Computed properties of Pt3PdTe8 (R-3m)

This crystal was built from Pt3PdS8 (C2/m) by replacing S by Te.

Method
We optimised the atoms and lattice with plane-wave r2SCAN+D3(BJ) in VASP, keeping the symmetry. We then ran the hybrid HSE06+D3(BJ) (VASP) on the result. For comparison we relaxed it with rev-vdW-DF2 (VASP) and BEEF-vdW (VASP).

Computing times, on virtual CPUs of a shared Intel Xeon server
Method | k-points | One run
r2SCAN+D3(BJ) (VASP) | 6×6×6 | not given
r2SCAN+D3(BJ) (GPAW) | 6×6×6 | 5.2 min on 8 CPUs
rev-vdW-DF2 (VASP) | 6×6×6 | not given
BEEF-vdW (VASP) | 6×6×6 | not given
HSE06+D3(BJ) (VASP) | 6×6×6 | not given
PBEsol+DMFT (w2dynamics) | 6×6×6 | not given
One run is the wall time to compute the 12-atom cell from scratch, at fixed geometry with those k-points, plus any analysis of its bands, orbitals and charges, which differs between methods. HSE06+D3(BJ) (VASP) takes its exact exchange from every second k-point along each axis. DMFT's k-points and times are for primitive cells, which can have fewer atoms, and one run covers its bands and all the iterations of its loop.

HSE06+D3(BJ) tends to make a metal's bands too wide and its moments too large, so a GGA is often nearer to measurement. BEEF-vdW is a GGA with nonlocal correlation for dispersion forces, fitted with surface chemistry in mind. The density of states is a broadened average over interpolated bands, and can be 20% or more from the value at the Fermi level itself.

Structure
The crystal is trigonal (R-3m). Its primitive cell in extended XYZ format, in Å:
12
Lattice="6.8695 -3.9662 0.0425 6.8695 3.9662 0.0425 -4.6163 0 5.881" pbc="T T T"
Te 2.296 0 1.422
Te 6.827 0 4.544
Te -0.028 0 4.513
Te 9.151 0 1.453
Te 3.414 -1.971 4.523
Te 5.709 1.971 1.443
Te 5.709 -1.971 1.443
Te 3.414 1.971 4.523
Pd 0 0 0
Pt 6.869 0 0.043
Pt 3.435 1.983 0.021
Pt 3.435 -1.983 0.021

Properties
Formation energy (eV/atom): r2SCAN+D3(BJ) gives −0.378, rev-vdW-DF2 gives −0.313, BEEF-vdW gives −0.307
Volume per atom (Å³): r2SCAN+D3(BJ) gives 26.83, rev-vdW-DF2 gives 26.72, BEEF-vdW gives 28.90
Density of states within 0.4 eV of E_F (states/eV per atom): r2SCAN+D3(BJ) gives 0.32, HSE06+D3(BJ) gives 0.24, rev-vdW-DF2 gives 0.41, BEEF-vdW gives 0.39

It has no band gap in r2SCAN+D3(BJ), and the states at the Fermi level are mainly Te p and Pt d. It has none in HSE06+D3(BJ) either. Dynamical mean-field theory (PBEsol+DMFT in w2dynamics; U = 5.1 eV and J = 0.7 eV on Pd d; a static U of 2 eV on Te p) describes the paramagnet at 600 K. Such results depend on U and J, and some true Mott insulators stay metals. The paramagnet is a Fermi liquid. It has a mass enhancement of 1.0 and no large unscreened d moment.